Relaxed structures: HfSnP2I2

Biaxial strain was applied to HfSnP2I2 in the (100) plane. Positive strain is tensile. Indices refer to the conventional cell of the ordered crystal (Pm). The atoms and the rest of the lattice relaxed, so that the only stress is the imposed one.

HfSnP2I2 (Pm), unstable to distortion according to a learned potential, relaxed in PBE+D3(BJ) (VASP):
{"group": "Pm", "cell": {"a": 6.09, "b": 3.874, "c": 7.025, "beta": 91.35}, "sites": [["Hf", "1a", 0.9592, 0, 0.0537], ["I", "1a", 0.7382, 0, 0.6827], ["I", "1b", 0.2543, 0.5, 0.861], ["P", "1a", 0.2797, 0, 0.3104], ["P", "1b", 0.7267, 0.5, 0.1708], ["Sn", "1b", 0.0418, 0.5, 0.4215]]}

HfSnP2I2 (Pm), -1% biaxial strain in the (100) plane, relaxed in PBE+D3(BJ) (VASP):
{"group": "Pm", "cell": {"a": 6.14, "b": 3.836, "c": 6.954, "beta": 91.62}, "sites": [["Hf", "1a", 0.9586, 0, 0.0535], ["I", "1a", 0.7369, 0, 0.6815], ["I", "1b", 0.2539, 0.5, 0.8597], ["P", "1a", 0.2805, 0, 0.3098], ["P", "1b", 0.7266, 0.5, 0.1723], ["Sn", "1b", 0.0435, 0.5, 0.4232]]}

HfSnP2I2 (Pm), -2% biaxial strain in the (100) plane, relaxed in PBE+D3(BJ) (VASP):
{"group": "Pm", "cell": {"a": 6.194, "b": 3.797, "c": 6.884, "beta": 91.82}, "sites": [["Hf", "1a", 0.9582, 0, 0.0532], ["I", "1a", 0.7359, 0, 0.6806], ["I", "1b", 0.2537, 0.5, 0.8586], ["P", "1a", 0.2809, 0, 0.3091], ["P", "1b", 0.7266, 0.5, 0.1738], ["Sn", "1b", 0.0447, 0.5, 0.4247]]}

HfSnP2I2 (Pm), -3% biaxial strain in the (100) plane, relaxed in PBE+D3(BJ) (VASP):
{"group": "Pm", "cell": {"a": 6.26, "b": 3.758, "c": 6.814, "beta": 92.09}, "sites": [["Hf", "1a", 0.9582, 0, 0.0526], ["I", "1a", 0.7351, 0, 0.6792], ["I", "1b", 0.2537, 0.5, 0.8583], ["P", "1a", 0.2805, 0, 0.3091], ["P", "1b", 0.7274, 0.5, 0.1745], ["Sn", "1b", 0.0451, 0.5, 0.4263]]}

HfSnP2I2 (Pm), -3% biaxial strain in the (100) plane, other dimensions held, relaxed in PBE+D3(BJ) (VASP):
{"group": "Pm", "cell": {"a": 6.091, "b": 3.758, "c": 6.814, "beta": 91.3}, "sites": [["Hf", "1a", 0.9578, 0, 0.0545], ["I", "1a", 0.7332, 0, 0.6805], ["I", "1b", 0.2562, 0.5, 0.8561], ["P", "1a", 0.2883, 0, 0.3061], ["P", "1b", 0.7187, 0.5, 0.1771], ["Sn", "1b", 0.0457, 0.5, 0.4257]]}
